Relaxed structures: PtSi2

In PtSi2, every Pt atom was replaced by Ni or Pd. Each began in the structure of PtSi2, and the atoms and the lattice relaxed within its symmetry.

PtSi2 (C2/m), unstable to distortion according to a learned potential, relaxed in r2SCAN (VASP):
{"group": "C2/m", "cell": {"a": 8.154, "b": 3.785, "c": 7.174, "beta": 121.81}, "sites": [["Pt", "4i", 0.172, 0, 0.2157], ["Si", "4i", 0.0937, 0.5, 0.9055], ["Si", "4i", 0.1608, 0, 0.5494]]}

PtSi2 (C2/m), unstable to distortion according to a learned potential, relaxed in PBEsol (VASP):
{"group": "C2/m", "cell": {"a": 8.155, "b": 3.794, "c": 7.125, "beta": 122.39}, "sites": [["Pt", "4i", 0.1696, 0, 0.2133], ["Si", "4i", 0.0916, 0.5, 0.8994], ["Si", "4i", 0.1613, 0, 0.5511]]}

NiSi2 (C2/m), relaxed in r2SCAN (VASP):
{"group": "C2/m", "cell": {"a": 7.757, "b": 3.552, "c": 6.687, "beta": 122.33}, "sites": [["Ni", "4i", 0.1606, 0, 0.1958], ["Si", "4i", 0.0963, 0.5, 0.9036], ["Si", "4i", 0.1714, 0, 0.5548]]}

NiSi2 (C2/m), relaxed in PBEsol (VASP):
{"group": "C2/m", "cell": {"a": 7.818, "b": 3.53, "c": 6.642, "beta": 122.38}, "sites": [["Ni", "4i", 0.1587, 0, 0.1947], ["Si", "4i", 0.094, 0.5, 0.8969], ["Si", "4i", 0.1695, 0, 0.5551]]}

PdSi2 (C2/m), relaxed in PBEsol (VASP):
{"group": "C2/m", "cell": {"a": 8.071, "b": 3.767, "c": 7.17, "beta": 122.28}, "sites": [["Pd", "4i", 0.1672, 0, 0.2069], ["Si", "4i", 0.0911, 0.5, 0.9005], ["Si", "4i", 0.1645, 0, 0.547]]}

NiSi2 (C2/m), held on the lattice of PtSi2, relaxed in r2SCAN (VASP):
{"group": "C2/m", "cell": {"a": 8.154, "b": 3.784, "c": 7.174, "beta": 121.8}, "sites": [["Ni", "4i", 0.164, 0, 0.1974], ["Si", "4i", 0.1115, 0.5, 0.9304], ["Si", "4i", 0.1762, 0, 0.5552]]}

NiSi2 (C2/m), held on the lattice of PtSi2, relaxed in PBEsol (VASP):
{"group": "C2/m", "cell": {"a": 8.155, "b": 3.794, "c": 7.125, "beta": 122.39}, "sites": [["Ni", "4i", 0.1607, 0, 0.1977], ["Si", "4i", 0.0988, 0.5, 0.9104], ["Si", "4i", 0.1759, 0, 0.5572]]}
